Relaxed structures: AgPbAs

In AgPbAs, every Pb atom was replaced by Ge, Sr or Sn. Each began in the structure of AgPbAs, and the atoms and the lattice relaxed within its symmetry.

AgSnAs (P42/mmc), held on the lattice of AgPbAs, relaxed in PBEsol (VASP):
{"group": "P4_2/mmc", "cell": {"a": 4.884, "c": 6.872}, "sites": [["Ag", "2b", 0.5, 0.5, 0], ["As", "2c", 0, 0.5, 0], ["Sn", "2e", 0, 0, 0.25]]}
